Relaxed structures: HfSi3O8

The amount of N in HfSi3O8 was varied, by putting it in place of one O atom (site 2 of 4) in cells of 24 and 12 atoms. In each cell the atoms and the lattice relaxed.

HfSi3O8 (P2/m), relaxed in PBE (GPAW):
{"group": "P2/m", "cell": {"a": 4.388, "b": 2.843, "c": 8.917, "beta": 90.19}, "sites": [["Hf", "1a", 0, 0, 0], ["O", "2m", 0.3061, 0, 0.3611], ["O", "2m", 0.3142, 0, 0.8207], ["O", "2n", 0.1884, 0.5, 0.5923], ["O", "2n", 0.2299, 0.5, 0.1169], ["Si", "1c", 0, 0, 0.5], ["Si", "2n", 0.4971, 0.5, 0.7299]]}

N substituting for O (site 2 of 4) in HfSi3O8 (P2/m), 6.25% N, spin-polarized, relaxed in PBE (GPAW):
24
Lattice="-4.3848 -2.8501 -0.0047 4.3848 -2.8501 0.0047 0.0088 2.8501 8.9537" pbc="T T T"
Hf -0.004 -2.853 0.019
Hf -0.004 0.003 0.019
O -1.026 -4.275 1.071
O -1.014 -1.425 1.06
O 1.373 -2.853 1.62
O -3.012 -2.847 1.615
Si -2.199 -1.425 2.419
Si 2.177 -1.425 2.427
O -1.342 -2.85 3.241
O -1.342 0 3.241
O -3.554 -1.425 3.648
O 0.821 -1.425 3.646
Si 0.004 -2.852 4.472
Si 0.004 0.002 4.472
O -0.816 -1.425 5.305
O 3.57 -1.425 5.308
O 1.363 -2.838 5.697
O 1.363 -0.012 5.697
Si -2.172 -1.425 6.506
Si 2.199 -1.425 6.541
O -1.357 0.017 7.345
O 3.027 -0.017 7.349
O 1.003 -1.425 7.898
N 1.035 1.425 7.874

N substituting for O (site 2 of 4) in HfSi3O8 (P2/m), 12.5% N, spin-polarized, relaxed in PBE (GPAW):
12
Lattice="0 -2.8447 0 -4.3865 0 0.0106 0.0221 0 -9.0176" pbc="T T T"
Hf -0.009 0 -8.975
O -1.032 -1.422 -7.932
O -3.018 0 -7.36
Si -2.205 -1.422 -6.562
O -1.338 0 -5.747
O -3.556 -1.422 -5.332
Si -4.374 0 -4.506
O -0.804 -1.422 -3.68
O -3.003 0 -3.292
Si -2.169 -1.422 -2.459
O -1.323 0 -1.632
N -3.344 -1.422 -1.072
